Relaxed structures: Sb2AsS2

One point defect at a time was put into Sb2AsS2: S-on-As antisite; Sb vacancy (5-fold site). The perfect cell has 30 atoms. Its lattice was held, and the atoms relaxed.

Sb2AsS2 (C2/m), relaxed in PBE+D3(BJ) (VASP):
{"group": "C2/m", "cell": {"a": 10.63, "b": 3.962, "c": 12.121, "beta": 114.47}, "sites": [["As", "4i", 0.119, 0, 0.5083], ["S", "4i", 0.0257, 0.5, 0.7326], ["S", "4i", 0.1754, 0.5, 0.0808], ["Sb", "4i", 0.0837, 0, 0.8985], ["Sb", "4i", 0.2278, 0.5, 0.6732]]}

A neutral S-on-As antisite in Sb2AsS2 (C2/m), 30-atom cell, relaxed in PBE+D3(BJ) (VASP):
30
Lattice="5.3152 5.9434 -0.0157 -5.3152 5.9434 0.0157 -4.9886 0 11.047" pbc="T T T"
S 1.496 5.943 0.832
S -3.848 3.938 0.894
S -3.848 7.949 0.894
Sb -1.368 3.971 1.068
Sb -1.368 7.916 1.068
Sb 3.965 5.943 1.16
S -1.556 1.944 2.946
S -1.567 5.943 2.936
S -1.556 9.943 2.946
Sb 1.297 3.97 3.612
Sb -3.999 5.943 3.577
Sb 1.297 7.917 3.612
As -3.733 3.976 5.431
As -3.733 7.911 5.431
As 1.608 5.943 5.473
As -1.266 3.957 5.613
As -1.266 7.93 5.613
S -6.691 5.943 5.839
Sb -6.297 3.92 7.529
Sb -0.957 5.943 7.452
Sb -6.297 7.967 7.529
S -3.449 1.963 8.064
S -3.424 5.943 8.064
S -3.449 9.924 8.064
Sb -3.588 3.978 9.927
Sb -3.588 7.909 9.927
S -1.103 3.898 10.046
Sb -8.969 5.943 9.961
S -1.103 7.989 10.046
S -6.47 5.943 10.154

A neutral Sb vacancy (5-fold site) in Sb2AsS2 (C2/m), 30-atom cell, relaxed in PBE+D3(BJ) (VASP):
29
Lattice="5.3152 5.9434 -0.0157 -5.3152 5.9434 0.0157 -4.9886 0 11.047" pbc="T T T"
S 1.584 5.943 0.832
S -3.833 3.976 1.011
S -3.833 7.911 1.011
Sb -1.363 3.927 1.139
Sb -1.363 7.96 1.139
S -1.376 2.065 2.898
S -1.376 9.822 2.898
S -1.484 5.943 2.961
Sb 1.558 3.934 3.492
Sb -3.932 5.943 3.536
Sb 1.558 7.953 3.492
As 1.688 5.943 5.349
As -3.723 3.947 5.404
As -3.723 7.94 5.404
As -1.287 3.958 5.663
As -6.552 5.943 5.716
As -1.287 7.928 5.663
Sb -1.127 5.943 7.495
Sb -6.529 3.922 7.613
Sb -6.529 7.965 7.613
S -3.644 1.928 8.049
S -3.644 9.959 8.049
S -3.547 5.943 8.144
S -1.13 3.769 9.933
Sb -9.037 5.943 9.922
S -1.13 8.117 9.933
S -6.566 5.943 9.992
Sb -3.561 4.085 10.123
Sb -3.561 7.802 10.123
